Relaxed structures: BaCa2Sn

Films of BaCa2Sn were cut with (001) or (110) faces. Each has the bulk's composition, and bare surfaces. Indices refer to the conventional cell of the ordered crystal (Cmcm). The in-plane lattice was held at the bulk's, and all atoms relaxed.

The (001) surface of BaCa2Sn (Cmcm), 9.0 Å film, relaxed in r2SCAN:
8
Lattice="7.2656 0.0342 0 -1.8617 4.8226 0 0 0 21.0514" pbc="T T F"
Ca 4.287 1.655 6.551
Ba 0.759 0.293 8.131
Sn 2.592 3.771 8.232
Ca 4.412 1.703 10.037
Ca 0.992 3.154 11.015
Sn 2.812 1.086 12.819
Ba 4.645 4.564 12.92
Ca 1.117 3.202 14.501

The (001) surface of BaCa2Sn (Cmcm), 9.0 Å film, relaxed in PBEsol:
8
Lattice="7.1001 -0.0004 0 -1.842 4.7716 0 0 0 21.0514" pbc="T T F"
Ca 4.205 1.623 6.579
Ba 0.752 0.29 8.189
Sn 2.517 3.713 8.247
Ca 4.315 1.666 10.04
Ca 0.943 3.105 11.011
Sn 2.741 1.058 12.804
Ba 4.506 4.481 12.863
Ca 1.053 3.148 14.473

The (110) surface of BaCa2Sn (Cmcm), 9.5 Å film, relaxed in r2SCAN:
16
Lattice="9.1217 0 0 0 7.2656 0 0 0 21.0892" pbc="T T F"
Ca 4.976 5.985 6.282
Ca 8.707 5.985 6.282
Sn 2.28 4.746 7.236
Ba 6.841 2.572 7.847
Ba 2.28 1.308 8.329
Sn 6.841 6.359 8.994
Ca 0.482 4.82 9.835
Ca 4.079 4.82 9.835
Ca 5.043 0.834 11.254
Ca 8.639 0.834 11.254
Sn 2.28 6.561 12.095
Ba 6.841 4.346 12.76
Ba 2.28 3.082 13.242
Sn 6.841 0.908 13.853
Ca 0.415 6.935 14.807
Ca 4.146 6.935 14.807

The (110) surface of BaCa2Sn (Cmcm), 9.5 Å film, relaxed in PBEsol:
16
Lattice="9.0165 0 0 0 7.1001 0 0 0 21.0892" pbc="T T F"
Ca 4.905 5.902 6.375
Ca 8.62 5.902 6.375
Sn 2.254 4.601 7.272
Ba 6.762 2.523 7.87
Ba 2.254 1.233 8.382
Sn 6.762 6.196 9.027
Ca 0.48 4.673 9.862
Ca 4.028 4.673 9.862
Ca 4.988 0.852 11.227
Ca 8.536 0.852 11.227
Sn 2.254 6.429 12.062
Ba 6.762 4.292 12.707
Ba 2.254 3.003 13.219
Sn 6.762 0.924 13.818
Ca 0.397 6.723 14.715
Ca 4.111 6.723 14.715
